Relaxed structures: WMo4S4Se6

In a sheet of WMo4S4Se6, one Se atom in 12 (site 1 of 6) was replaced by Br, Sb or Te. All runs used one cell of 30 atoms, in which the atoms and the in-plane lattice relaxed.

A sheet of WMo4S4Se6, relaxed in PBEsol:
30
Lattice="14.0003 -0.0003 0 -0.7391 6.393 0 0 0 16.5028" pbc="T T F"
Se 3.695 0.427 6.5
Se 6.316 2.35 6.545
Se 3.326 3.624 6.5
Se 5.947 5.547 6.545
Se 0.714 1.702 6.555
Se 11.744 2.978 6.554
Se 0.345 4.899 6.555
Se 11.375 6.174 6.554
S 9.216 1.066 6.781
S 8.846 4.262 6.781
Mo 1.864 0.216 8.215
Mo 12.868 1.488 8.246
Mo 4.434 2.132 8.196
Mo 1.495 3.412 8.215
Mo 12.499 4.685 8.246
Mo 4.065 5.329 8.196
Mo 7.363 0.852 8.273
W 9.941 2.769 8.297
Mo 6.994 4.048 8.273
W 9.572 5.966 8.297
S 3.711 0.429 9.715
S 3.342 3.626 9.715
S 6.225 2.34 9.763
S 11.798 2.984 9.779
S 5.855 5.536 9.763
S 11.429 6.181 9.779
Se 0.752 1.707 9.906
Se 0.382 4.903 9.906
Se 9.192 1.063 10.006
Se 8.823 4.26 10.006

A sheet of WMo4S4Se6, relaxed in HSE06:
30
Lattice="14.0576 0.0012 0 -0.7414 6.4179 0 0 0 16.5028" pbc="T T F"
Se 3.711 0.429 6.513
Se 3.34 3.638 6.513
Se 0.718 1.709 6.569
Se 6.343 2.36 6.557
Se 11.792 2.991 6.567
Se 0.347 4.918 6.569
Se 5.972 5.569 6.557
Se 11.421 6.2 6.567
S 9.253 1.071 6.792
S 8.882 4.28 6.792
Mo 1.873 0.217 8.214
Mo 12.921 1.495 8.244
Mo 4.453 2.141 8.193
Mo 1.502 3.426 8.214
Mo 12.55 4.704 8.244
Mo 4.082 5.35 8.193
Mo 7.392 0.856 8.271
W 9.983 2.781 8.299
Mo 7.021 4.065 8.271
W 9.613 5.99 8.299
S 3.727 0.431 9.702
S 3.357 3.64 9.702
S 6.249 2.349 9.751
S 11.847 2.997 9.77
S 5.878 5.558 9.751
S 11.476 6.206 9.77
Se 0.756 1.714 9.892
Se 0.385 4.922 9.892
Se 9.229 1.068 9.995
Se 8.859 4.277 9.995

A sheet of WMo4S4Se6, relaxed in HISS:
30
Lattice="14.0098 0.0013 0 -0.7388 6.3975 0 0 0 16.5028" pbc="T T F"
Se 3.698 0.428 6.524
Se 3.329 3.627 6.524
Se 0.716 1.704 6.579
Se 6.321 2.353 6.568
Se 11.752 2.981 6.578
Se 0.346 4.903 6.579
Se 5.951 5.551 6.568
Se 11.382 6.18 6.578
S 9.222 1.068 6.8
S 8.853 4.267 6.8
Mo 1.866 0.216 8.214
Mo 12.877 1.491 8.243
Mo 4.438 2.134 8.193
Mo 1.496 3.415 8.214
Mo 12.507 4.69 8.243
Mo 4.068 5.333 8.193
Mo 7.366 0.853 8.27
W 9.951 2.773 8.299
Mo 6.996 4.052 8.27
W 9.581 5.972 8.299
S 3.714 0.43 9.693
S 6.227 2.342 9.742
S 3.345 3.629 9.693
S 5.858 5.541 9.742
S 11.807 2.988 9.761
S 11.437 6.186 9.761
Se 0.754 1.708 9.881
Se 0.384 4.907 9.881
Se 9.199 1.065 9.984
Se 8.83 4.264 9.984

Br substituting for Se (site 1 of 6) in a sheet of WMo4S4Se6, 1 in 12, spin-polarized, relaxed in PBEsol:
30
Lattice="13.9845 -0.0045 0 -0.7401 6.4005 0 0 0 16.5028" pbc="T T F"
Br 3.637 0.421 6.318
Se 3.338 3.629 6.481
Se 0.694 1.718 6.552
Se 6.328 2.355 6.55
Se 11.719 2.976 6.571
Se 0.328 4.887 6.551
Se 5.959 5.552 6.55
Se 11.349 6.177 6.563
S 9.202 1.064 6.807
S 8.841 4.265 6.802
Mo 1.851 0.214 8.193
Mo 4.431 2.141 8.198
Mo 1.52 3.419 8.208
Mo 4.063 5.327 8.199
Mo 7.346 0.849 8.292
Mo 12.852 1.482 8.256
W 9.926 2.769 8.323
Mo 6.985 4.051 8.284
Mo 12.481 4.69 8.256
W 9.558 5.97 8.321
S 3.704 0.428 9.684
S 3.376 3.633 9.713
S 6.201 2.345 9.772
S 11.793 2.985 9.795
S 5.832 5.533 9.772
S 11.42 6.185 9.798
Se 0.771 1.704 9.896
Se 0.399 4.918 9.896
Se 9.174 1.06 10.029
Se 8.804 4.262 10.029

Br substituting for Se (site 1 of 6) in a sheet of WMo4S4Se6, 1 in 12, spin-polarized, relaxed in r2SCAN (doubtful):
30
Lattice="14.2275 -0.0007 0 -0.7512 6.5018 0 0 0 16.5028" pbc="T T F"
Br 3.68 0.54 6.264
Se 3.395 3.727 6.524
Se 0.697 1.741 6.56
Se 6.446 2.402 6.568
Se 11.916 3.025 6.568
Se 0.335 4.962 6.558
Se 6.039 5.644 6.589
Se 11.541 6.276 6.567
S 9.369 1.084 6.816
S 8.996 4.336 6.816
Mo 1.882 0.218 8.178
Mo 13.065 1.511 8.244
Mo 4.505 2.169 8.169
Mo 1.525 3.463 8.206
Mo 12.694 4.762 8.241
Mo 7.487 0.872 8.291
W 10.108 2.816 8.317
Mo 7.119 4.12 8.294
Mo 4.169 5.364 8.287
W 9.73 6.066 8.317
S 3.77 0.42 9.659
S 3.407 3.631 9.731
S 6.306 2.378 9.754
S 11.994 3.036 9.776
S 5.984 5.629 9.802
S 11.615 6.283 9.776
Se 0.771 1.714 9.879
Se 0.396 4.994 9.874
Se 9.352 1.084 10.015
Se 8.982 4.33 10.018

Br substituting for Se (site 1 of 6) in a sheet of WMo4S4Se6, 1 in 12, spin-polarized, relaxed in HSE06 (doubtful):
30
Lattice="14.0847 0.0036 0 -0.7417 6.4328 0 0 0 16.5028" pbc="T T F"
Br 3.722 0.433 6.377
Se 3.346 3.648 6.487
Se 0.697 1.72 6.573
Se 6.378 2.378 6.561
Se 11.804 2.998 6.583
Se 0.327 4.917 6.569
Se 6.008 5.579 6.562
Se 11.436 6.215 6.582
S 9.273 1.075 6.813
S 8.911 4.293 6.809
Mo 1.833 0.209 8.214
Mo 4.471 2.201 8.189
Mo 1.519 3.438 8.211
Mo 4.112 5.312 8.19
Mo 7.404 0.86 8.279
Mo 12.94 1.501 8.254
W 10.001 2.789 8.319
Mo 7.046 4.077 8.277
Mo 12.571 4.715 8.253
W 9.632 6.006 8.318
S 3.74 0.434 9.647
S 3.376 3.65 9.716
S 6.256 2.362 9.754
S 11.87 3.006 9.783
S 5.887 5.567 9.754
S 11.5 6.222 9.782
Se 0.761 1.715 9.89
Se 0.389 4.936 9.893
Se 9.239 1.071 10.008
Se 8.875 4.29 10.011

Br substituting for Se (site 1 of 6) in a sheet of WMo4S4Se6, 1 in 12, spin-polarized, relaxed in HISS (doubtful):
30
Lattice="14.0647 0.0065 0 -0.7394 6.4207 0 0 0 16.5028" pbc="T T F"
Br 3.717 0.431 6.405
Se 3.345 3.642 6.507
Se 0.691 1.716 6.585
Se 6.376 2.375 6.57
Se 11.785 2.995 6.594
Se 0.322 4.906 6.579
Se 6.006 5.572 6.571
Se 11.42 6.205 6.594
S 9.266 1.076 6.819
S 8.902 4.288 6.817
Mo 1.813 0.204 8.218
Mo 4.478 2.201 8.189
Mo 1.506 3.431 8.212
Mo 4.116 5.305 8.188
Mo 7.402 0.861 8.276
Mo 12.917 1.5 8.253
W 9.989 2.786 8.317
Mo 7.04 4.072 8.274
Mo 12.55 4.708 8.252
W 9.622 5.997 8.316
S 3.729 0.435 9.636
S 6.256 2.359 9.743
S 3.371 3.645 9.701
S 5.886 5.56 9.742
S 11.849 3.002 9.772
S 11.482 6.212 9.771
Se 0.752 1.713 9.88
Se 0.381 4.924 9.885
Se 9.232 1.072 9.995
Se 8.866 4.285 9.996

Sb substituting for Se (site 1 of 6) in a sheet of WMo4S4Se6, 1 in 12, spin-polarized, relaxed in PBEsol:
30
Lattice="13.9761 -0.0017 0 -0.7384 6.4013 0 0 0 16.5028" pbc="T T F"
Sb 3.704 0.431 6.145
Se 3.308 3.628 6.515
Se 0.729 1.703 6.565
Se 6.29 2.346 6.56
Se 11.731 2.981 6.561
Se 0.357 4.906 6.564
Se 5.918 5.56 6.561
Se 11.357 6.181 6.56
S 9.196 1.067 6.789
S 8.825 4.267 6.787
Mo 1.888 0.214 8.233
Mo 4.408 2.126 8.224
Mo 1.498 3.417 8.228
Mo 4.033 5.341 8.226
Mo 7.344 0.854 8.283
Mo 12.849 1.485 8.253
W 9.925 2.773 8.301
Mo 6.978 4.054 8.287
Mo 12.479 4.691 8.253
W 9.554 5.972 8.302
S 3.702 0.43 9.738
S 3.339 3.631 9.743
S 6.213 2.343 9.778
S 11.779 2.986 9.785
S 5.843 5.545 9.777
S 11.408 6.187 9.785
Se 0.755 1.702 9.915
Se 0.384 4.913 9.916
Se 9.178 1.065 10.011
Se 8.81 4.265 10.013

Sb substituting for Se (site 1 of 6) in a sheet of WMo4S4Se6, 1 in 12, spin-polarized, relaxed in r2SCAN:
30
Lattice="14.179 0.0214 0 -0.7386 6.4922 0 0 0 16.5028" pbc="T T F"
Sb 3.755 0.458 6.155
Se 3.363 3.692 6.515
Se 0.753 1.715 6.588
Se 6.4 2.41 6.558
Se 11.9 3.036 6.567
Se 0.364 4.962 6.569
Se 6.004 5.663 6.571
Se 11.527 6.283 6.569
S 9.336 1.1 6.802
S 8.964 4.347 6.8
Mo 1.916 0.178 8.24
Mo 4.494 2.177 8.209
Mo 1.531 3.477 8.229
Mo 4.087 5.423 8.228
Mo 7.453 0.894 8.28
Mo 13.031 1.521 8.252
W 10.074 2.83 8.303
Mo 7.087 4.134 8.286
Mo 12.664 4.768 8.253
W 9.704 6.073 8.304
S 3.761 0.449 9.722
S 3.391 3.685 9.736
S 6.315 2.397 9.77
S 11.948 3.04 9.779
S 5.93 5.645 9.768
S 11.579 6.29 9.776
Se 0.772 1.721 9.902
Se 0.386 4.968 9.921
Se 9.317 1.098 10.002
Se 8.949 4.345 10.006

Sb substituting for Se (site 1 of 6) in a sheet of WMo4S4Se6, 1 in 12, spin-polarized, relaxed in HISS (doubtful):
30
Lattice="14.0062 -0.002 0 -0.7402 6.3951 0 0 0 16.5028" pbc="T T F"
Sb 3.705 0.427 6.168
Se 3.315 3.622 6.514
Se 0.725 1.704 6.593
Se 6.31 2.344 6.581
Se 11.751 2.978 6.586
Se 0.358 4.903 6.594
Se 5.94 5.552 6.58
Se 11.375 6.176 6.586
S 9.215 1.065 6.811
S 8.845 4.262 6.808
Mo 1.895 0.221 8.235
Mo 4.422 2.131 8.217
Mo 1.51 3.413 8.226
Mo 4.054 5.326 8.217
Mo 7.358 0.85 8.281
Mo 12.869 1.484 8.254
W 9.946 2.771 8.306
Mo 6.993 4.049 8.285
Mo 12.499 4.69 8.253
W 9.575 5.966 8.308
S 3.722 0.429 9.71
S 3.346 3.626 9.724
S 6.225 2.339 9.759
S 11.801 2.985 9.77
S 5.856 5.537 9.759
S 11.427 6.181 9.772
Se 0.756 1.704 9.89
Se 0.386 4.908 9.888
Se 9.194 1.063 9.991
Se 8.827 4.259 9.994

Te substituting for Se (site 1 of 6) in a sheet of WMo4S4Se6, 1 in 12, relaxed in PBEsol:
30
Lattice="14.0351 -0.0011 0 -0.7413 6.412 0 0 0 16.5028" pbc="T T F"
Te 3.705 0.429 6.252
Se 3.33 3.634 6.488
Se 0.682 1.712 6.556
Se 6.364 2.368 6.555
Se 11.762 2.985 6.582
Se 0.313 4.901 6.556
Se 5.995 5.559 6.555
Se 11.394 6.191 6.582
S 9.25 1.07 6.811
S 8.878 4.276 6.814
Mo 1.844 0.213 8.198
Mo 4.457 2.155 8.181
Mo 1.493 3.422 8.203
Mo 4.09 5.332 8.181
Mo 7.388 0.854 8.286
Mo 12.893 1.492 8.267
W 9.966 2.777 8.329
Mo 7.02 4.061 8.296
Mo 12.522 4.696 8.267
W 9.597 5.983 8.328
S 3.718 0.43 9.661
S 3.348 3.636 9.698
S 6.235 2.343 9.768
S 11.829 2.992 9.805
S 5.863 5.554 9.768
S 11.46 6.199 9.803
Se 0.763 1.714 9.902
Se 0.392 4.917 9.902
Se 9.209 1.065 10.03
Se 8.844 4.272 10.034

Te substituting for Se (site 1 of 6) in a sheet of WMo4S4Se6, 1 in 12, relaxed in r2SCAN:
30
Lattice="14.2408 -0.001 0 -0.7521 6.5045 0 0 0 16.5028" pbc="T T F"
Te 3.76 0.435 6.253
Se 3.38 3.687 6.493
Se 0.689 1.737 6.566
Se 6.462 2.403 6.562
Se 11.927 3.027 6.591
Se 0.315 4.97 6.566
Se 6.088 5.64 6.562
Se 11.554 6.28 6.591
S 9.389 1.086 6.827
S 9.013 4.338 6.83
Mo 1.869 0.216 8.194
Mo 4.526 2.188 8.175
Mo 1.515 3.471 8.203
Mo 4.153 5.407 8.175
Mo 7.498 0.867 8.287
Mo 13.076 1.514 8.266
W 10.114 2.817 8.334
Mo 7.125 4.12 8.296
Mo 12.7 4.763 8.266
W 9.739 6.07 8.333
S 3.774 0.436 9.645
S 3.398 3.689 9.688
S 6.327 2.377 9.761
S 11.997 3.035 9.799
S 5.95 5.634 9.761
S 11.622 6.288 9.797
Se 0.772 1.739 9.892
Se 0.396 4.988 9.892
Se 9.35 1.081 10.026
Se 8.979 4.335 10.03

Te substituting for Se (site 1 of 6) in a sheet of WMo4S4Se6, 1 in 12, relaxed in HSE06:
30
Lattice="14.0945 0.0004 0 -0.7437 6.4378 0 0 0 16.5028" pbc="T T F"
Te 3.721 0.431 6.266
Se 3.345 3.649 6.5
Se 0.684 1.72 6.569
Se 6.393 2.379 6.568
Se 11.81 2.998 6.595
Se 0.315 4.92 6.57
Se 6.023 5.582 6.568
Se 11.441 6.217 6.595
S 9.288 1.075 6.823
S 8.917 4.294 6.825
Mo 1.85 0.214 8.196
Mo 4.478 2.165 8.177
Mo 1.5 3.436 8.204
Mo 4.109 5.352 8.177
Mo 7.418 0.858 8.285
Mo 12.946 1.5 8.265
W 10.01 2.789 8.332
Mo 7.05 4.078 8.293
Mo 12.575 4.716 8.266
W 9.639 6.009 8.331
S 3.735 0.432 9.646
S 3.363 3.651 9.686
S 6.261 2.354 9.757
S 11.879 3.005 9.796
S 5.888 5.577 9.757
S 11.509 6.225 9.794
Se 0.766 1.721 9.888
Se 0.395 4.937 9.888
Se 9.248 1.07 10.02
Se 8.882 4.29 10.024

Te substituting for Se (site 1 of 6) in a sheet of WMo4S4Se6, 1 in 12, relaxed in HISS:
30
Lattice="14.0477 0.0008 0 -0.741 6.4174 0 0 0 16.5028" pbc="T T F"
Te 3.709 0.429 6.279
Se 3.335 3.638 6.511
Se 0.682 1.715 6.58
Se 6.373 2.372 6.579
Se 11.771 2.989 6.606
Se 0.313 4.904 6.58
Se 6.004 5.564 6.579
Se 11.403 6.198 6.606
S 9.258 1.072 6.831
S 8.888 4.281 6.833
Mo 1.843 0.214 8.195
Mo 4.463 2.159 8.176
Mo 1.495 3.425 8.204
Mo 4.096 5.335 8.176
Mo 7.392 0.856 8.284
Mo 12.903 1.496 8.264
W 9.978 2.781 8.332
Mo 7.026 4.065 8.293
Mo 12.533 4.701 8.264
W 9.608 5.99 8.331
S 3.722 0.431 9.637
S 6.24 2.346 9.747
S 3.352 3.64 9.677
S 5.869 5.559 9.747
S 11.84 2.996 9.787
S 11.471 6.206 9.785
Se 0.764 1.716 9.877
Se 0.394 4.921 9.877
Se 9.218 1.067 10.009
Se 8.853 4.277 10.013
